Relaxed structures: TiPd4Au3

One point defect at a time was put into TiPd4Au3: Au-on-Ti antisite; H interstitial. The perfect cell has 32 atoms. Its lattice was held, and the atoms relaxed.

TiPd4Au3 (I4/mmm), relaxed in r2SCAN:
{"group": "I4/mmm", "cell": {"a": 4.035, "c": 15.571}, "sites": [["Au", "2b", 0, 0, 0.5], ["Au", "4e", 0, 0, 0.2532], ["Pd", "8g", 0, 0.5, 0.1186], ["Ti", "2a", 0, 0, 0]]}

TiPd4Au3 (I4/mmm), relaxed in PBEsol:
{"group": "I4/mmm", "cell": {"a": 4.002, "c": 15.421}, "sites": [["Au", "2b", 0, 0, 0.5], ["Au", "4e", 0, 0, 0.2528], ["Pd", "8g", 0, 0.5, 0.1193], ["Ti", "2a", 0, 0, 0]]}

A neutral Au-on-Ti antisite in TiPd4Au3 (I4/mmm), 32-atom cell, relaxed in r2SCAN:
{"group": "C2/m", "cell": {"a": 11.412, "b": 11.412, "c": 8.292, "beta": 110.12}, "sites": [["Au", "2a", 0, 0, 0], ["Au", "4g", 0, 0.2529, 0], ["Au", "4i", 0.1252, 0, 0.5019], ["Au", "4i", 0.1267, 0.5, 0.5054], ["Au", "4i", 0.2474, 0.5, 0.0004], ["Au", "8j", 0.124, 0.2498, 0.4959], ["Pd", "8j", 0.0642, 0.3761, 0.7612], ["Pd", "8j", 0.0688, 0.1295, 0.7585], ["Pd", "8j", 0.1838, 0.3759, 0.2395], ["Pd", "8j", 0.1897, 0.1295, 0.2402], ["Ti", "2b", 0, 0.5, 0], ["Ti", "4e", 0.25, 0.25, 0]]}

A neutral Au-on-Ti antisite in TiPd4Au3 (I4/mmm), 32-atom cell, relaxed in PBEsol:
{"group": "C2/m", "cell": {"a": 11.318, "b": 11.319, "c": 8.213, "beta": 110.15}, "sites": [["Au", "2a", 0, 0, 0], ["Au", "4g", 0, 0.2529, 0], ["Au", "4i", 0.1252, 0, 0.5014], ["Au", "4i", 0.1263, 0.5, 0.5044], ["Au", "4i", 0.2473, 0.5, 0.0005], ["Au", "8j", 0.1242, 0.2499, 0.4966], ["Pd", "8j", 0.0642, 0.3758, 0.7601], ["Pd", "8j", 0.0678, 0.1288, 0.7574], ["Pd", "8j", 0.1844, 0.3756, 0.2408], ["Pd", "8j", 0.1892, 0.1287, 0.2414], ["Ti", "2b", 0, 0.5, 0], ["Ti", "4e", 0.25, 0.25, 0]]}

A neutral H interstitial in TiPd4Au3 (I4/mmm), 32-atom cell, relaxed in r2SCAN:
33
Lattice="-8.0695 0 0 0 8.0695 0 -2.0174 2.0174 -7.7857" pbc="T T T"
Au -8.08 4.047 -7.755
Ti -2.044 6.08 -7.774
Ti -6.044 10.081 -7.766
Ti -2.054 10.07 -7.774
Pd -8.097 2.018 -5.954
Pd -4.036 2.025 -5.96
Pd -6.06 4.055 -5.958
Pd -8.086 6.063 -5.953
Pd -4.045 6.06 -5.957
Pd -6.064 8.063 -5.961
Pd -2.031 8.072 -5.955
Pd -2.037 4.046 -5.95
Au -6.052 2.039 -3.961
Au -8.092 4.05 -3.965
Au -4.04 4.053 -3.961
Au -8.091 8.066 -3.968
Au -4.04 8.068 -3.967
Au -2.033 2.024 -3.854
Au -6.067 6.056 -3.854
Au -2.031 6.058 -3.844
H -6.291 1.794 -2.04
Pd -8.09 2.03 -1.866
Pd -4.041 2.024 -1.859
Pd -6.063 4.049 -1.859
Pd -2.032 4.037 -1.857
Pd -8.083 6.057 -1.856
Pd -4.052 6.06 -1.857
Pd -6.056 8.068 -1.864
Pd -2.035 8.076 -1.857
Au -2.028 2.025 -0.015
Ti -4.036 4.054 -0.012
Au -6.066 6.06 -0.014
Au -2.031 6.057 -0.019

A neutral H interstitial in TiPd4Au3 (I4/mmm), 32-atom cell, relaxed in PBEsol:
33
Lattice="-8.0036 -0.0004 0 0.0004 8.0036 0 -2.0007 2.0008 -7.7105" pbc="T T T"
Au -8.02 4.002 -7.673
Ti -2.035 6.021 -7.7
Ti -6.003 9.989 -7.697
Pd -8.036 1.993 -5.888
Pd -4.005 2 -5.895
Pd -6.012 4.017 -5.889
Pd -2.026 4.005 -5.882
Pd -8.024 6.01 -5.883
Pd -4.016 6.003 -5.89
Pd -6.019 7.989 -5.896
Pd -2.019 8 -5.89
Au -6.016 2 -3.925
Au -8.028 4.009 -3.923
Au -4.012 4.01 -3.918
Au -8.028 7.996 -3.919
Au -4.011 7.996 -3.924
Au -2.019 2.001 -3.822
Au -6.02 6.003 -3.822
Au -2.018 6.003 -3.818
H -6.094 2.004 -1.98
Pd -8.024 2.001 -1.857
Pd -4.016 1.998 -1.855
Pd -6.019 4.003 -1.856
Pd -2.018 4 -1.852
Pd -8.02 6.001 -1.852
Pd -4.021 6.005 -1.852
Pd -6.016 8.001 -1.856
Pd -2.021 8.005 -1.852
Au -2.017 2.002 -0.017
Ti -4.003 4.017 -0.005
Au -6.021 6.002 -0.018
Au -2.018 6.002 -0.021
Ti -0.034 7.985 -0.002
